Relaxed structures: ZrSn3S8

A uniaxial stress strained ZrSn3S8 along [0001]. Positive strain is tensile. Indices refer to the conventional cell of the ordered crystal (R-3m). On the cubic axes of the simpler crystal in which Zr and Sn aren't told apart, [0001] is of the type <111>. The atoms and the rest of the lattice relaxed, so that the only stress is the imposed one.

ZrSn3S8 (R-3m), +1.2% uniaxial strain along [0001], relaxed in PBEsol (VASP):
{"group": "R-3m", "cell": {"a": 7.312, "c": 18.108}, "sites": [["S", "6c", 0, 0, 0.2531], ["S", "18h", 0.0037, 0.5019, 0.2505], ["Sn", "9e", 0, 0.5, 0], ["Zr", "3b", 0, 0, 0.5]]}

ZrSn3S8 (R-3m), +2.4% uniaxial strain along [0001], relaxed in PBEsol (VASP):
{"group": "R-3m", "cell": {"a": 7.298, "c": 18.323}, "sites": [["S", "6c", 0, 0, 0.254], ["S", "18h", 0.0044, 0.5022, 0.2508], ["Sn", "9e", 0, 0.5, 0], ["Zr", "3b", 0, 0, 0.5]]}

ZrSn3S8 (R-3m), +3.6% uniaxial strain along [0001], relaxed in PBEsol (VASP):
{"group": "R-3m", "cell": {"a": 7.285, "c": 18.538}, "sites": [["S", "6c", 0, 0, 0.2549], ["S", "18h", 0.0051, 0.5026, 0.2511], ["Sn", "9e", 0, 0.5, 0], ["Zr", "3b", 0, 0, 0.5]]}

ZrSn3S8 (R-3m), +3.6% uniaxial strain along [0001], other dimensions held, relaxed in PBEsol (VASP):
{"group": "R-3m", "cell": {"a": 7.328, "c": 18.538}, "sites": [["S", "6c", 0, 0, 0.2552], ["S", "18h", 0.0069, 0.5035, 0.2513], ["Sn", "9e", 0, 0.5, 0], ["Zr", "3b", 0, 0, 0.5]]}
